Relaxed structures: AgCuIn4

One point defect at a time was put into AgCuIn4: Ag-on-Cu antisite; In vacancy (site 1 of 2); Cu interstitial. The perfect cell has 36 atoms. Its lattice was held, and the atoms relaxed.

A neutral Ag-on-Cu antisite in AgCuIn4 (Cccm), 36-atom cell, relaxed in r2SCAN:
{"group": "C222", "cell": {"a": 9.528, "b": 16.28, "c": 9.701}, "sites": [["Ag", "2a", 0, 0, 0], ["Ag", "2b", 0, 0.5, 0], ["Ag", "2d", 0, 0, 0.5], ["Ag", "4g", 0, 0.3292, 0], ["Ag", "4h", 0, 0.3325, 0.5], ["Cu", "2c", 0, 0.5, 0.5], ["Cu", "4g", 0, 0.1658, 0], ["Cu", "4h", 0, 0.1661, 0.5], ["In", "4k", 0.25, 0.25, 0.5907], ["In", "4k", 0.25, 0.25, 0.904], ["In", "8l", 0.0911, 0.2448, 0.2513], ["In", "8l", 0.0915, 0.0877, 0.7497], ["In", "8l", 0.0934, 0.4201, 0.7447], ["In", "8l", 0.2455, 0.087, 0.0947], ["In", "8l", 0.25, 0.0831, 0.4077]]}

A neutral Ag-on-Cu antisite in AgCuIn4 (Cccm), 36-atom cell, relaxed in PBEsol:
{"group": "C222", "cell": {"a": 9.462, "b": 16.125, "c": 9.623}, "sites": [["Ag", "2a", 0, 0, 0], ["Ag", "2b", 0, 0.5, 0], ["Ag", "2d", 0, 0, 0.5], ["Ag", "4g", 0, 0.3291, 0], ["Ag", "4h", 0, 0.3326, 0.5], ["Cu", "2c", 0, 0.5, 0.5], ["Cu", "4g", 0, 0.1656, 0], ["Cu", "4h", 0, 0.1662, 0.5], ["In", "4k", 0.25, 0.25, 0.5909], ["In", "4k", 0.25, 0.25, 0.9045], ["In", "8l", 0.0915, 0.2452, 0.2512], ["In", "8l", 0.0918, 0.0873, 0.7496], ["In", "8l", 0.0931, 0.4193, 0.7454], ["In", "8l", 0.2461, 0.0863, 0.0946], ["In", "8l", 0.2499, 0.4171, 0.4072]]}

A neutral In vacancy (site 1 of 2) in AgCuIn4 (Cccm), 36-atom cell, relaxed in r2SCAN:
35
Lattice="8.1398 4.7641 0 -8.1398 4.7641 0 0 0 9.7012" pbc="T T T"
In -1.346 2.373 1.467
In 4.059 2.391 1.467
In 1.357 7.146 1.616
Ag -2.713 4.764 2.269
Cu -5.431 4.77 2.443
Cu 0.004 4.758 2.443
Cu 5.427 4.764 2.359
Ag 2.726 4.765 2.49
Ag 8.127 4.763 2.49
In 1.357 2.382 3.337
In -4.018 2.395 3.356
In -1.409 7.133 3.356
In -1.342 3.896 4.805
In -4.085 5.632 4.805
In -1.477 0.883 4.876
In 4.19 3.881 4.876
In 1.253 5.625 4.921
In 1.46 8.667 4.921
In 1.357 2.382 6.377
In -1.178 7.098 6.493
In 3.892 7.194 6.493
Cu -0.034 4.617 7.252
Ag -2.713 4.764 7.28
Ag 2.665 4.794 7.295
Cu 5.427 4.764 7.257
Cu -5.392 4.911 7.252
Ag 0.049 9.498 7.295
In -1.4 2.339 8.119
In 4.113 2.425 8.119
In -4.261 3.85 9.641
In -1.165 5.679 9.641
In 1.416 0.851 9.69
In 1.297 3.913 9.69
In 4.099 5.622 9.678
In -1.386 8.67 9.678

A neutral In vacancy (site 1 of 2) in AgCuIn4 (Cccm), 36-atom cell, relaxed in PBEsol:
35
Lattice="8.0625 4.7308 0 -8.0625 4.7308 0 0 0 9.6226" pbc="T T T"
In -1.343 2.355 1.471
In 4.03 2.376 1.471
In 1.344 7.096 1.508
Ag -2.688 4.731 2.297
Cu -5.377 4.741 2.421
Cu 0.002 4.721 2.421
Cu 5.375 4.731 2.352
Ag 2.693 4.735 2.452
Ag 8.057 4.727 2.452
In -4.007 2.375 3.335
In 1.344 2.365 3.305
In -1.368 7.086 3.335
In -1.446 0.865 4.836
In -1.327 3.856 4.777
In 4.134 3.866 4.836
In -4.048 5.605 4.777
In 1.26 5.586 4.864
In 1.428 8.607 4.864
In 1.344 2.365 6.326
In -1.167 7.052 6.442
In 3.854 7.141 6.442
Cu -0.026 4.604 7.193
Ag -2.688 4.731 7.211
Cu 5.375 4.731 7.209
Ag 2.644 4.76 7.24
Cu -5.349 4.857 7.193
Ag 0.043 9.433 7.24
In -1.38 2.328 8.064
In 4.068 2.403 8.064
In 1.403 0.848 9.608
In -4.183 3.844 9.571
In 1.284 3.883 9.608
In -1.192 5.617 9.571
In 4.057 5.594 9.605
In -1.369 8.598 9.605

A neutral Cu interstitial in AgCuIn4 (Cccm), 36-atom cell, relaxed in r2SCAN:
37
Lattice="8.1398 4.7641 0 -8.1398 4.7641 0 0 0 9.7012" pbc="T T T"
In 1.478 0.926 0.014
In 1.283 3.917 0.014
In -4.085 3.96 0.032
In -1.295 5.648 0.032
In 4.216 5.71 0.042
In -1.456 8.662 0.042
In 1.38 7.186 0.795
In -1.324 2.405 1.612
In 4.084 2.439 1.612
Ag -8.093 4.737 2.392
Cu -5.407 4.737 2.434
Cu 0.027 4.871 2.434
Ag 2.713 4.871 2.392
Ag -2.69 4.804 2.472
Cu 5.45 4.804 2.473
In 1.38 2.422 3.267
Cu 1.38 7.186 3.257
In -4.045 2.425 3.385
In -1.334 7.183 3.385
In -1.428 0.903 4.869
In -1.34 3.876 4.887
In 4.188 3.941 4.869
In -4.04 5.732 4.887
In -6.662 4.25 4.989
In 1.283 5.358 4.989
In -3.966 2.399 6.425
In 1.38 2.422 6.412
In -1.414 7.209 6.425
Ag -2.69 4.804 7.334
Cu -0.002 4.751 7.319
Cu -5.378 4.857 7.319
Ag -0.03 0.093 7.351
Ag 2.79 4.751 7.351
Cu 5.45 4.804 7.363
In 1.38 7.186 7.666
In -1.333 2.434 8.264
In 4.093 2.41 8.264

A neutral Cu interstitial in AgCuIn4 (Cccm), 36-atom cell, relaxed in PBEsol:
37
Lattice="8.0625 4.7308 0 -8.0625 4.7308 0 0 0 9.6226" pbc="T T T"
In 1.454 0.921 0.025
In -4.042 3.921 0.025
In 1.28 3.889 0.025
In -1.286 5.62 0.025
In 4.164 5.658 0.04
In -1.43 8.613 0.04
In 1.367 7.136 0.789
In -1.302 2.393 1.588
In 4.036 2.417 1.588
Ag -8.014 4.707 2.388
Cu -5.357 4.695 2.422
Ag -2.664 4.77 2.441
Cu 0.028 4.845 2.422
Ag 2.686 4.833 2.388
Cu 5.398 4.77 2.449
Cu 1.367 7.136 3.226
In -3.997 2.405 3.339
In 1.367 2.405 3.269
In -1.332 7.136 3.339
In -1.401 0.898 4.829
In -1.318 3.857 4.841
In 4.136 3.912 4.829
In -4.01 5.683 4.841
In -6.604 4.192 4.967
In 1.276 5.349 4.967
In -3.936 2.384 6.352
In 1.367 2.405 6.372
In -1.393 7.157 6.352
Ag -0.028 0.091 7.297
Cu 0 4.719 7.274
Ag 2.762 4.719 7.297
Cu -5.329 4.822 7.274
Ag -2.664 4.77 7.262
Cu 5.398 4.77 7.286
In 1.367 7.136 7.62
In -1.329 2.418 8.189
In 4.063 2.392 8.189
